Crystal record: CuPdNiZn (F-43m)

CuPdNiZn was derived from MnPtNiGa (F-43m; itself made from Ni2MnGa by substitution) by replacing Mn by Cu, then replacing Pt by Pd, then replacing Ga by Zn.

How was it computed?
We optimised the atoms and lattice with plane-wave PBE in VASP, keeping the symmetry. We then ran r2SCAN+rVV10 (VASP) on the result. For comparison we relaxed it with the machine-learned potential PET-OMat-S.

Computing times, on virtual CPUs of a shared server
Method | k-points | One run
PBE (VASP) | 11×11×11 | 40 s on 1 CPU
r2SCAN+rVV10 (VASP) | 11×11×11 | 6.5 min on 1 CPU
PET-OMat-S | n/a | under 1 s on 1 CPU
One run is the wall time to compute the 4-atom cell from scratch, at fixed geometry with those k-points, plus any analysis of its bands, orbitals and charges, which differs between methods.

The density of states is a broadened average over interpolated bands, and can be 20% or more from the value at the Fermi level itself. The orbitals' densities at the program's own Fermi level add up to more than the PBE density of states. Two such values in three are over 10% too low, and some by half. The properties listed below are for a state with no moment on Ni. The Fermi velocity is from interpolated bands, which at times puts it 10 to 20% too low.

Where are the atoms?
The crystal is cubic (F-43m). Its primitive cell in fractional coordinates:
a, b, c = 4.185, 4.185, 4.185 Å; α, β, γ = 60°, 60°, 60°
Cu 0.5 0.5 0.5
Ni 0.75 0.75 0.75
Zn 0 0 0
Pd 0.25 0.25 0.25

What is known of its stability?
At 0 K, PET-OMat-S finds no imaginary vibration in a supercell of 32 atoms.

What does the calculation predict?
Property | PBE | PET-OMat-S | r2SCAN+rVV10
Formation energy (eV/atom) | −0.218 | −0.224 | n/a
Volume per atom (Å³) | 12.96 | 12.86 | n/a
Bulk modulus (GPa) | n/a | 152 | n/a
Density of states at E_F (states/eV per atom) | 0.24 | n/a | 0.22
Mean Fermi velocity (10⁵ m/s) | 7.0 | n/a | 7.6

It has no band gap in PBE.